Relaxed structures: Li2ClBr

In Li2ClBr, every Li atom was replaced by Cu, In or Au. Each began in the structure of Li2ClBr, and the atoms and the lattice relaxed within its symmetry.

Li2ClBr (Amm2), unstable to distortion according to a learned potential, relaxed in PBE (GPAW):
{"group": "Amm2", "cell": {"a": 3.641, "b": 3.52, "c": 12.953}, "sites": [["Br", "2b", 0.5, 0, 0.1525], ["Cl", "2a", 0, 0, 0.8982], ["Li", "2a", 0, 0, 0.5963], ["Li", "2b", 0.5, 0, 0.3529]]}

Cu2ClBr (Amm2), unstable to distortion according to a learned potential, relaxed in PBEsol (Quantum ESPRESSO):
{"group": "Amm2", "cell": {"a": 3.45, "b": 3.503, "c": 11.236}, "sites": [["Br", "2b", 0.5, 0, 0.8415], ["Cl", "2a", 0, 0, 0.105], ["Cu", "2a", 0, 0, 0.4357], ["Cu", "2b", 0.5, 0, 0.6179]]}

Cu2ClBr (Amm2), unstable to distortion according to a learned potential, relaxed in PBE (CP2K):
{"group": "Amm2", "cell": {"a": 3.536, "b": 3.614, "c": 11.545}, "sites": [["Br", "2b", 0.5, 0, 0.8412], ["Cl", "2a", 0, 0, 0.1049], ["Cu", "2a", 0, 0, 0.4377], ["Cu", "2b", 0.5, 0, 0.6162]]}

In2ClBr (Amm2), relaxed in PBE (GPAW):
{"group": "Amm2", "cell": {"a": 4.576, "b": 4.542, "c": 12.434}, "sites": [["Br", "2b", 0.5, 0, 0.1481], ["Cl", "2a", 0, 0, 0.845], ["In", "2a", 0, 0, 0.6154], ["In", "2b", 0.5, 0, 0.3914]]}

Au2ClBr (Amm2), unstable to distortion according to a learned potential, relaxed in PBE (CP2K) (doubtful: it relaxed to a cell whose proportions differ from the given one's by over 8%):
{"group": "Amm2", "cell": {"a": 3.661, "b": 4.013, "c": 12.662}, "sites": [["Au", "2a", 0, 0, 0.4215], ["Au", "2b", 0.5, 0, 0.5903], ["Br", "2b", 0.5, 0, 0.8577], ["Cl", "2a", 0, 0, 0.1306]]}

In2ClBr (Amm2), held on the lattice of Li2ClBr, relaxed in PBEsol (Quantum ESPRESSO):
{"group": "Amm2", "cell": {"a": 3.596, "b": 3.452, "c": 12.557}, "sites": [["Br", "2b", 0.5, 0, 0.1823], ["Cl", "2a", 0, 0, 0.8275], ["In", "2a", 0, 0, 0.5809], ["In", "2b", 0.5, 0, 0.4093]]}

In2ClBr (Amm2), held on the lattice of Li2ClBr, relaxed in PBE (CP2K):
{"group": "Amm2", "cell": {"a": 3.664, "b": 3.519, "c": 12.875}, "sites": [["Br", "2b", 0.5, 0, 0.1812], ["Cl", "2a", 0, 0, 0.8292], ["In", "2a", 0, 0, 0.5812], ["In", "2b", 0.5, 0, 0.4085]]}
